Relaxed structures: InAlAsSb

A uniaxial stress strained InAlAsSb along [100]. Positive strain is tensile. Indices refer to the conventional cell of the ordered crystal (Pm). The atoms and the rest of the lattice relaxed, so that the only stress is the imposed one.

InAlAsSb (Pm), relaxed in PBE+D3 (CP2K):
{"group": "Pm", "cell": {"a": 7.559, "b": 4.352, "c": 7.561, "beta": 109.61}, "sites": [["Al", "1a", 0.5059, 0, 0.5163], ["Al", "1a", 0.9937, 0, 0.9842], ["As", "1a", 0.6353, 0, 0.8662], ["As", "1b", 0.1143, 0.5, 0.8862], ["In", "1b", 0.0054, 0.5, 0.5146], ["In", "1b", 0.495, 0.5, 0.9864], ["Sb", "1a", 0.1346, 0, 0.363], ["Sb", "1b", 0.6159, 0.5, 0.3831]]}

InAlAsSb (Pm), +0.75% uniaxial strain along [100], relaxed in r2SCAN (VASP):
{"group": "Pm", "cell": {"a": 7.524, "b": 4.318, "c": 7.566, "beta": 109.88}, "sites": [["Al", "1a", 0.517, 0, 0.5057], ["Al", "1a", 0.9834, 0, 0.9934], ["As", "1a", 0.8669, 0, 0.6354], ["As", "1b", 0.8854, 0.5, 0.1148], ["In", "1b", 0.5137, 0.5, 0.0049], ["In", "1b", 0.9866, 0.5, 0.4947], ["Sb", "1a", 0.3636, 0, 0.1344], ["Sb", "1b", 0.3833, 0.5, 0.6167]]}

InAlAsSb (Pm), +0.75% uniaxial strain along [100], relaxed in PBEsol (VASP):
{"group": "Pm", "cell": {"a": 7.502, "b": 4.307, "c": 7.539, "beta": 109.74}, "sites": [["Al", "1a", 0.5179, 0, 0.5056], ["Al", "1a", 0.9828, 0, 0.9936], ["As", "1a", 0.8684, 0, 0.6353], ["As", "1b", 0.8849, 0.5, 0.1156], ["In", "1b", 0.5135, 0.5, 0.0045], ["In", "1b", 0.9867, 0.5, 0.4946], ["Sb", "1a", 0.363, 0, 0.1342], ["Sb", "1b", 0.3829, 0.5, 0.6166]]}

InAlAsSb (Pm), +0.75% uniaxial strain along [100], relaxed in PBE+D3 (CP2K):
{"group": "Pm", "cell": {"a": 7.566, "b": 4.341, "c": 7.617, "beta": 109.95}, "sites": [["Al", "1a", 0.5162, 0, 0.5055], ["Al", "1a", 0.9843, 0, 0.9938], ["As", "1a", 0.8667, 0, 0.6361], ["As", "1b", 0.8863, 0.5, 0.1148], ["In", "1b", 0.514, 0.5, 0.0042], ["In", "1b", 0.9857, 0.5, 0.4945], ["Sb", "1a", 0.3638, 0, 0.135], ["Sb", "1b", 0.3831, 0.5, 0.6161]]}

InAlAsSb (Pm), +1.5% uniaxial strain along [100], relaxed in r2SCAN (VASP):
{"group": "Pm", "cell": {"a": 7.529, "b": 4.308, "c": 7.622, "beta": 110.19}, "sites": [["Al", "1a", 0.5169, 0, 0.5054], ["Al", "1a", 0.9834, 0, 0.9935], ["As", "1a", 0.8673, 0, 0.6361], ["As", "1b", 0.8855, 0.5, 0.1152], ["In", "1b", 0.5133, 0.5, 0.0038], ["In", "1b", 0.9859, 0.5, 0.4943], ["Sb", "1a", 0.3643, 0, 0.1349], ["Sb", "1b", 0.3833, 0.5, 0.6169]]}

InAlAsSb (Pm), +1.5% uniaxial strain along [100], relaxed in PBEsol (VASP):
{"group": "Pm", "cell": {"a": 7.506, "b": 4.296, "c": 7.595, "beta": 110.07}, "sites": [["Al", "1a", 0.5177, 0, 0.5052], ["Al", "1a", 0.9827, 0, 0.9935], ["As", "1a", 0.8688, 0, 0.6359], ["As", "1b", 0.885, 0.5, 0.1161], ["In", "1b", 0.5129, 0.5, 0.0035], ["In", "1b", 0.9862, 0.5, 0.4941], ["Sb", "1a", 0.3636, 0, 0.1347], ["Sb", "1b", 0.383, 0.5, 0.617]]}

InAlAsSb (Pm), +1.5% uniaxial strain along [100], relaxed in PBE+D3 (CP2K):
{"group": "Pm", "cell": {"a": 7.57, "b": 4.33, "c": 7.674, "beta": 110.27}, "sites": [["Al", "1a", 0.5161, 0, 0.5051], ["Al", "1a", 0.9843, 0, 0.9939], ["As", "1a", 0.8671, 0, 0.6368], ["As", "1b", 0.8864, 0.5, 0.1152], ["In", "1b", 0.5134, 0.5, 0.0031], ["In", "1b", 0.9851, 0.5, 0.494], ["Sb", "1a", 0.3645, 0, 0.1355], ["Sb", "1b", 0.3831, 0.5, 0.6162]]}

InAlAsSb (Pm), +2.25% uniaxial strain along [100], relaxed in r2SCAN (VASP):
{"group": "Pm", "cell": {"a": 7.536, "b": 4.298, "c": 7.679, "beta": 110.49}, "sites": [["Al", "1a", 0.5171, 0, 0.5051], ["Al", "1a", 0.9834, 0, 0.9936], ["As", "1a", 0.8677, 0, 0.6368], ["As", "1b", 0.8856, 0.5, 0.1156], ["In", "1b", 0.5128, 0.5, 0.0026], ["In", "1b", 0.9852, 0.5, 0.4938], ["Sb", "1a", 0.3649, 0, 0.1355], ["Sb", "1b", 0.3833, 0.5, 0.617]]}

InAlAsSb (Pm), +2.25% uniaxial strain along [100], relaxed in PBEsol (VASP):
{"group": "Pm", "cell": {"a": 7.51, "b": 4.287, "c": 7.651, "beta": 110.4}, "sites": [["Al", "1a", 0.5175, 0, 0.5048], ["Al", "1a", 0.9827, 0, 0.9934], ["As", "1a", 0.8691, 0, 0.6364], ["As", "1b", 0.8851, 0.5, 0.1165], ["In", "1b", 0.5124, 0.5, 0.0027], ["In", "1b", 0.9857, 0.5, 0.4937], ["Sb", "1a", 0.3643, 0, 0.1351], ["Sb", "1b", 0.3832, 0.5, 0.6174]]}

InAlAsSb (Pm), +2.25% uniaxial strain along [100], relaxed in PBE+D3 (CP2K):
{"group": "Pm", "cell": {"a": 7.574, "b": 4.321, "c": 7.731, "beta": 110.58}, "sites": [["Al", "1a", 0.516, 0, 0.5048], ["Al", "1a", 0.9843, 0, 0.994], ["As", "1a", 0.8675, 0, 0.6375], ["As", "1b", 0.8864, 0.5, 0.1156], ["In", "1b", 0.5128, 0.5, 0.0021], ["In", "1b", 0.9845, 0.5, 0.4936], ["Sb", "1a", 0.3652, 0, 0.1359], ["Sb", "1b", 0.3832, 0.5, 0.6165]]}

InAlAsSb (Pm), +2.25% uniaxial strain along [100], other dimensions held, relaxed in r2SCAN (VASP):
{"group": "Pm", "cell": {"a": 7.54, "b": 4.328, "c": 7.679, "beta": 109.95}, "sites": [["Al", "1a", 0.5171, 0, 0.5054], ["Al", "1a", 0.9834, 0, 0.9933], ["As", "1a", 0.8675, 0, 0.6363], ["As", "1b", 0.8852, 0.5, 0.1152], ["In", "1b", 0.5127, 0.5, 0.003], ["In", "1b", 0.9856, 0.5, 0.4937], ["Sb", "1a", 0.3649, 0, 0.1358], ["Sb", "1b", 0.3836, 0.5, 0.6174]]}

InAlAsSb (Pm), +2.25% uniaxial strain along [100], other dimensions held, relaxed in PBEsol (VASP):
{"group": "Pm", "cell": {"a": 7.519, "b": 4.319, "c": 7.651, "beta": 109.84}, "sites": [["Al", "1a", 0.5173, 0, 0.505], ["Al", "1a", 0.9829, 0, 0.9933], ["As", "1a", 0.8686, 0, 0.6359], ["As", "1b", 0.8849, 0.5, 0.1161], ["In", "1b", 0.5126, 0.5, 0.0031], ["In", "1b", 0.986, 0.5, 0.4937], ["Sb", "1a", 0.3643, 0, 0.1353], ["Sb", "1b", 0.3834, 0.5, 0.6177]]}

InAlAsSb (Pm), +2.25% uniaxial strain along [100], other dimensions held, relaxed in PBE+D3 (CP2K):
{"group": "Pm", "cell": {"a": 7.58, "b": 4.351, "c": 7.73, "beta": 110.01}, "sites": [["Al", "1a", 0.5159, 0, 0.505], ["Al", "1a", 0.9845, 0, 0.9938], ["As", "1a", 0.8672, 0, 0.637], ["As", "1b", 0.8861, 0.5, 0.1152], ["In", "1b", 0.5127, 0.5, 0.0024], ["In", "1b", 0.9849, 0.5, 0.4935], ["Sb", "1a", 0.3651, 0, 0.1362], ["Sb", "1b", 0.3835, 0.5, 0.6168]]}
